Relaxed structures: SnSiO4

Biaxial strain was applied to SnSiO4 in the (100) plane. Positive strain is tensile. Indices refer to the conventional cell of the ordered crystal (Cmmm). On the tetragonal axes of the simpler crystal in which Si and Sn aren't told apart, (100) is of the type {110}. The atoms and the rest of the lattice relaxed, so that the only stress is the imposed one.

SnSiO4 (Cmmm), -1.6% biaxial strain in the (100) plane, relaxed in PBE (VASP):
{"group": "Cmmm", "cell": {"a": 6.375, "b": 6.403, "c": 2.933}, "sites": [["O", "4g", 0.2205, 0.5, 0], ["O", "4j", 0, 0.1769, 0.5], ["Si", "2a", 0, 0, 0], ["Sn", "2c", 0, 0.5, 0.5]]}

SnSiO4 (Cmmm), -0.8% biaxial strain in the (100) plane, relaxed in PBE (VASP):
{"group": "Cmmm", "cell": {"a": 6.351, "b": 6.455, "c": 2.956}, "sites": [["O", "4g", 0.22, 0.5, 0], ["O", "4j", 0, 0.1767, 0.5], ["Si", "2a", 0, 0, 0], ["Sn", "2c", 0, 0.5, 0.5]]}

SnSiO4 (Cmmm), +0.8% biaxial strain in the (100) plane, relaxed in PBE (VASP):
{"group": "Cmmm", "cell": {"a": 6.303, "b": 6.559, "c": 3.004}, "sites": [["O", "4g", 0.2189, 0.5, 0], ["O", "4j", 0, 0.1763, 0.5], ["Si", "2a", 0, 0, 0], ["Sn", "2c", 0, 0.5, 0.5]]}

SnSiO4 (Cmmm), +1.6% biaxial strain in the (100) plane, relaxed in PBE (VASP):
{"group": "Cmmm", "cell": {"a": 6.28, "b": 6.611, "c": 3.028}, "sites": [["O", "4g", 0.2184, 0.5, 0], ["O", "4j", 0, 0.176, 0.5], ["Si", "2a", 0, 0, 0], ["Sn", "2c", 0, 0.5, 0.5]]}

SnSiO4 (Cmmm), +1.6% biaxial strain in the (100) plane, other dimensions held, relaxed in PBE (VASP):
{"group": "Cmmm", "cell": {"a": 6.327, "b": 6.611, "c": 3.028}, "sites": [["O", "4g", 0.2185, 0.5, 0], ["O", "4j", 0, 0.1758, 0.5], ["Si", "2a", 0, 0, 0], ["Sn", "2c", 0, 0.5, 0.5]]}
